Relaxed structures: Sc5AsTe5

In Sc5AsTe5, one Sc atom in 20 (site 3 of 3) was replaced by Er or Lu. All runs used one cell of 44 atoms, in which the atoms and the lattice relaxed.

Sc5AsTe5 (C2/m), relaxed in HISS:
{"group": "C2/m", "cell": {"a": 12.876, "b": 5.78, "c": 8.125, "beta": 108.63}, "sites": [["As", "2b", 0, 0.5, 0], ["Sc", "2a", 0, 0, 0], ["Sc", "4i", 0.1534, 0.5, 0.314], ["Sc", "4i", 0.1558, 0.5, 0.8413], ["Te", "2d", 0, 0.5, 0.5], ["Te", "4i", 0.1657, 0, 0.8276], ["Te", "4i", 0.1724, 0, 0.3348]]}

Sc5AsTe5 (C2/m), relaxed in HSE06:
{"group": "C2/m", "cell": {"a": 12.869, "b": 5.782, "c": 8.127, "beta": 108.66}, "sites": [["As", "2b", 0, 0.5, 0], ["Sc", "2a", 0, 0, 0], ["Sc", "4i", 0.1537, 0.5, 0.314], ["Sc", "4i", 0.1566, 0.5, 0.8421], ["Te", "2d", 0, 0.5, 0.5], ["Te", "4i", 0.1647, 0, 0.8257], ["Te", "4i", 0.1718, 0, 0.3356]]}

Lu substituting for Sc (site 3 of 3) in Sc5AsTe5 (C2/m), 1 in 20, relaxed in r2SCAN:
44
Lattice="2.6258 5.8158 -7.7513 2.6258 -5.8158 -7.7513 -12.9586 0 -0.0159" pbc="T T T"
Sc -3.648 0 -14.288
Te 2.668 0 -14.175
Sc -0.03 0 -13.094
Te -6.368 0 -12.962
Te -2.491 0 -11.654
Te 3.938 -2.905 -11.628
Te 3.938 2.905 -11.628
Te -5.212 -2.943 -10.353
Te -5.212 2.943 -10.353
Te 1.278 0 -10.347
Sc 1.459 -2.906 -10.186
Lu -5.034 0 -10.23
Sc 1.459 2.906 -10.186
Te -1.255 -2.907 -9.088
Te -7.769 0 -9.071
Te -1.255 2.907 -9.088
Sc -7.914 -2.914 -8.995
Sc -1.405 0 -8.976
Sc -7.914 2.914 -8.995
As 2.619 -2.907 -7.753
As 2.619 2.907 -7.753
Sc -3.846 -2.926 -7.749
As -3.839 0 -7.731
Sc 2.602 0 -7.743
Sc -3.846 2.926 -7.749
Sc 0.192 -2.909 -6.523
Sc -6.285 0 -6.512
Sc 0.192 2.909 -6.523
Te -6.455 -2.909 -6.434
Te 0.022 0 -6.408
Te -6.455 2.909 -6.434
Sc -9.174 -2.901 -5.341
Sc -2.681 0 -5.298
Sc -9.174 2.901 -5.341
Te -2.5 -2.909 -5.16
Te -8.984 0 -5.171
Te -2.5 2.909 -5.16
Te -5.165 0 -3.877
Te -1.349 0 -2.602
Sc -7.644 0 -2.437
Te -10.36 0 -1.345
Sc -4.04 0 -1.234
As -6.471 0 -0.009
Sc -0.01 0 -0.022

Lu substituting for Sc (site 3 of 3) in Sc5AsTe5 (C2/m), 1 in 20, relaxed in PBEsol:
44
Lattice="2.5886 5.7338 -7.6334 2.5886 -5.7338 -7.6334 -12.7352 0 -0.0022" pbc="T T T"
Sc -3.605 0 -14.081
Te 2.668 0 -13.902
Sc -0.002 0 -12.89
Te -6.284 0 -12.736
Te -2.43 0 -11.472
Te -5.075 -2.905 -10.211
Te 1.301 0 -10.211
Te -5.075 2.905 -10.211
Lu -4.944 0 -10.063
Sc 1.433 -2.865 -10.032
Sc 1.433 2.865 -10.032
Te -1.252 -2.866 -9.002
Te -7.66 0 -8.976
Te -1.252 2.866 -9.002
Sc -7.733 -2.872 -8.825
Sc -1.341 0 -8.812
Sc -7.733 2.872 -8.825
Sc -3.772 -2.878 -7.626
As 2.582 -2.866 -7.635
As -3.764 0 -7.602
Sc 2.561 0 -7.624
Sc -3.772 2.878 -7.626
As 2.582 2.866 -7.635
Sc 0.161 -2.867 -6.444
Sc -6.204 0 -6.428
Sc 0.161 2.867 -6.444
Te -6.308 -2.868 -6.271
Te -6.308 2.868 -6.271
Te 0.056 0 -6.25
Sc -8.997 -2.862 -5.244
Sc -2.62 0 -5.209
Sc -8.997 2.862 -5.244
Te -2.487 -2.868 -5.055
Te -8.86 0 -5.058
Te -2.487 2.868 -5.055
Te 1.293 -2.868 -3.818
Te -5.074 0 -3.811
Te 1.293 2.868 -3.818
Te -1.288 0 -2.583
Sc -7.522 0 -2.393
Te -10.208 0 -1.369
Sc -3.935 0 -1.189
As -6.36 0 -0.002
Sc -0.009 0 -0.024

Lu substituting for Sc (site 3 of 3) in Sc5AsTe5 (C2/m), 1 in 20, relaxed in HISS:
44
Lattice="2.614 5.7921 -7.7147 2.614 -5.7921 -7.7147 -12.9024 0 -0.0164" pbc="T T T"
Sc -3.633 0 -14.222
Te 2.654 0 -14.11
Sc -0.03 0 -13.036
Te -6.337 0 -12.911
Te 3.92 -2.893 -11.573
Te -2.473 0 -11.604
Te 3.92 2.893 -11.573
Te -5.198 -2.938 -10.304
Te 1.263 0 -10.296
Te -5.198 2.938 -10.304
Lu -5.01 0 -10.185
Sc 1.455 -2.894 -10.138
Sc 1.455 2.894 -10.138
Sc -7.881 -2.902 -8.953
Te -1.246 -2.895 -9.045
Te -7.739 0 -9.024
Sc -7.881 2.902 -8.953
Te -1.246 2.895 -9.045
Sc -1.4 0 -8.934
Sc -3.83 -2.913 -7.714
As 2.607 -2.895 -7.717
As -3.819 0 -7.686
Sc 2.589 0 -7.705
Sc -3.83 2.913 -7.714
As 2.607 2.895 -7.717
Sc 0.191 -2.897 -6.492
Sc -6.259 0 -6.481
Sc 0.191 2.897 -6.492
Te -6.431 -2.897 -6.404
Te 0.018 0 -6.378
Te -6.431 2.897 -6.404
Sc -9.138 -2.89 -5.316
Sc -2.671 0 -5.265
Sc -9.138 2.89 -5.316
Te -2.481 -2.897 -5.137
Te -8.938 0 -5.148
Te -2.481 2.897 -5.137
Te -5.144 0 -3.859
Te -1.351 0 -2.589
Sc -7.61 0 -2.425
Te -10.313 0 -1.34
Sc -4.024 0 -1.227
As -6.444 0 -0.01
Sc -0.01 0 -0.025

Lu substituting for Sc (site 3 of 3) in Sc5AsTe5 (C2/m), 1 in 20, relaxed in HSE06:
44
Lattice="2.6155 5.7942 -7.7172 2.6155 -5.7942 -7.7172 -12.8967 0 -0.0121" pbc="T T T"
Sc -3.634 0 -14.229
Te 2.668 0 -14.098
Sc -0.02 0 -13.039
Te -6.34 0 -12.907
Te 3.922 -2.894 -11.577
Te -2.465 0 -11.605
Te 3.922 2.894 -11.577
Te -5.183 -2.94 -10.31
Te 1.277 0 -10.306
Te -5.183 2.94 -10.31
Lu -5.007 0 -10.186
Sc 1.454 -2.895 -10.141
Sc 1.454 2.895 -10.141
Te -1.251 -2.896 -9.062
Te -1.251 2.896 -9.062
Te -7.741 0 -9.036
Sc -7.866 -2.903 -8.947
Sc -1.387 0 -8.928
Sc -7.866 2.903 -8.947
Sc -3.824 -2.914 -7.713
As 2.608 -2.896 -7.719
As -3.814 0 -7.685
Sc 2.588 0 -7.707
Sc -3.824 2.914 -7.713
As 2.608 2.896 -7.719
Sc 0.183 -2.898 -6.5
Sc -6.261 0 -6.485
Sc 0.183 2.898 -6.5
Te -6.419 -2.898 -6.39
Te 0.027 0 -6.363
Te -6.419 2.898 -6.39
Sc -9.129 -2.891 -5.314
Sc -2.665 0 -5.265
Sc -9.129 2.891 -5.314
Te -2.489 -2.898 -5.131
Te -8.942 0 -5.139
Te -2.489 2.898 -5.131
Te -5.14 0 -3.857
Te -1.338 0 -2.596
Sc -7.609 0 -2.422
Te -10.315 0 -1.35
Sc -4.012 0 -1.22
As -6.44 0 -0.008
Sc -0.011 0 -0.027
